Tetragonal CrCo2Ru from first principles

CrCo2Ru was built from CrFe2Rh (I4/mmm) by replacing Rh by Ru, then relaxing it anew from a structure of space group I-4m2, then replacing Fe by Co.

We optimised the atoms and lattice with plane-wave PBEsol in our DFT code, keeping the symmetry. We then ran the hybrid HSE06 (our DFT code) on the result. For comparison we relaxed it with the machine-learned potential MACE-MPA-0 and r2SCAN (our DFT code).

Computing times, on virtual CPUs of a shared Intel Xeon server
Method | k-points | One run
PBEsol (our DFT code) | 13×13×13 | 68 s on 1 CPU
r2SCAN (our DFT code) | 13×13×13 | 69 s on 1 CPU
HSE06 (our DFT code) | 12×12×12 | 92 s on 8 CPUs
RPA@PBEsol (VASP) | n/a | not given
MACE-MPA-0 | n/a | under 1 s on 1 CPU
PBEsol+DMFT (w2dynamics) | 20×20×20 | not given
One run is the wall time to compute the 4-atom cell from scratch, at fixed geometry with those k-points, plus any analysis of its bands, orbitals and charges, which differs between methods. The RPA's time for a cell covers about twenty starts of its program, on the primitive cell and several k-meshes, which count as one run. DMFT's k-points and times are for primitive cells, which can have fewer atoms, and one run covers its bands and all the iterations of its loop.

The properties listed below are for a state with no moment on Co or Cr. HSE06 tends to make a metal's bands too wide and its moments too large, so a GGA is often nearer to measurement. The density of states is a broadened average over interpolated bands, and can be 20% or more from the value at the Fermi level itself.

data_CrCo2Ru
_symmetry_space_group_name_H-M 'I-4m2'
_symmetry_Int_Tables_number 119
_cell_length_a 3.575
_cell_length_b 3.575
_cell_length_c 6.963
_cell_angle_alpha 90
_cell_angle_beta 90
_cell_angle_gamma 90
loop_
_atom_site_label
_atom_site_fract_x
_atom_site_fract_y
_atom_site_fract_z
Cr1 0 0 0
Co1 0 0 0.5
Co2 0.5 0 0.25
Ru1 0 0.5 0.25

Formation energy (eV/atom): PBEsol gives 0.068, MACE-MPA-0 gives 0.090, r2SCAN gives 0.298
Volume per atom (Å³): PBEsol gives 11.13, MACE-MPA-0 gives 11.72, r2SCAN gives 11.24
Bulk modulus (GPa): MACE-MPA-0 gives 224
Density of states within 0.4 eV of E_F (states/eV per atom): PBEsol gives 1.38, HSE06 gives 0.80, r2SCAN gives 1.28

It has no band gap in PBEsol, and the states at the Fermi level are mainly Co d and Cr d. It has none in HSE06 either. Dynamical mean-field theory (PBEsol+DMFT in w2dynamics; U = 7.3 eV and J = 0.88 eV on Co d; U = 4.5 eV and J = 0.7 eV on Cr d; U = 4.7 eV and J = 0.62 eV on Ru d) describes the paramagnet at 600 K. Such results depend on U and J. The paramagnet is a Fermi liquid. It has a mass enhancement of 1.5 and no large unscreened d moment.

At 0 K, MACE-MPA-0 finds no imaginary vibration in a supercell of 32 atoms. In PBEsol it is unstable against its elements. The RPA's numerical error is about 5 meV per atom in a crystal with a clear gap and 15 in one without (40 in a magnetic metal), or at times three times that, so it doesn't resolve smaller differences. Its formation energies count from magnetic elements whose own energies can be 0.1 to 0.2 eV per atom off. In RPA@PBEsol (VASP), at the PBEsol geometry and so with some strain energy, this crystal's formation energy from the elements is 0.141 eV/atom.